Tetragonal Ir2Ni5Pt7Ag2 from first principles

Ir2Ni5Pt7Ag2 was modelled from IrNi6Cu (P4/mmm) by replacing Cu by Ag, then replacing 58.3% of the Ni by Pt in an ordered pattern.

How was it computed?
Structure relaxed by PBEsol in a DFT program. Also run on that structure: the hybrid HSE03. Relaxed separately: the machine-learned potential PET-OMat-S.

Computing times, on virtual CPUs of a shared AMD EPYC server
Method | k-points | One run
PBEsol | 7×7×7 | 3.8 min on 2 CPUs
r2SCAN | 7×7×7 | 2.5 min on 2 CPUs
HSE03 | 7×7×7 | 6 min on 16 CPUs
PET-OMat-S | n/a | under 1 s on 1 CPU
PBEsol+DMFT (w2dynamics) | 6×6×6 | not given
One run is the wall time to compute the 16-atom cell from scratch, at fixed geometry with those k-points, plus any analysis of its bands, orbitals and charges, which differs between methods. DMFT's k-points and times are for primitive cells, which can have fewer atoms, and one run covers its bands and all the iterations of its loop.

HSE03 tends to make a metal's bands too wide and its moments too large, so a GGA is often nearer to measurement. HSE03 is the screened hybrid HSE with about the range that was first printed for it, which is shorter than HSE06's. The density of states is a broadened average over interpolated bands, and can be 20% or more from the value at the Fermi level itself. The spins were started parallel, and another order may lie lower.

Where are the atoms?
{"space_group": "I-42m (No. 121)", "abc_angstrom": [5.389, 5.389, 15.132], "angles": [90, 90, 90], "sites": [["Pt", "2a", 0, 0, 0], ["Ni", "2b", 0, 0, 0.5], ["Pt", "4e", 0, 0, 0.249], ["Ni", "8i", 0.251, 0.251, 0.1183], ["Pt", "8i", 0.2427, 0.2427, 0.3797], ["Ag", "4d", 0, 0.5, 0.25], ["Ir", "4c", 0, 0.5, 0]]}

What does the calculation predict?
Property | PBEsol | HSE03 | PET-OMat-S
Formation energy (eV/atom) | 0.061 | n/a | 0.049
Spin moment per atom (μB) | 0.17 | 0.63 | n/a
Volume per atom (Å³) | 13.73 | n/a | 14.33
Bulk modulus (GPa) | n/a | n/a | 199
Density of states within 0.4 eV of E_F (states/eV per atom) | 1.42 | 0.50 | n/a

It has no band gap in PBEsol, and the states at the Fermi level are mainly Ni d and Pt d. It has none in HSE03 either. With 9×9×9 k-points in place of 7×7×7, PBEsol gives a spin moment per atom of 0.21 μB. Dynamical mean-field theory (PBEsol+DMFT in w2dynamics; U = 8.5 eV and J = 0.93 eV on Ni d) describes the paramagnet at 600 K. Such results depend on U and J. The paramagnet is a Fermi liquid. It has a mass enhancement of 1.4 and no large unscreened d moment.

What is known of its stability?
At 0 K, PET-OMat-S finds no imaginary vibration in a supercell of 64 atoms. In PBEsol it is unstable against its elements.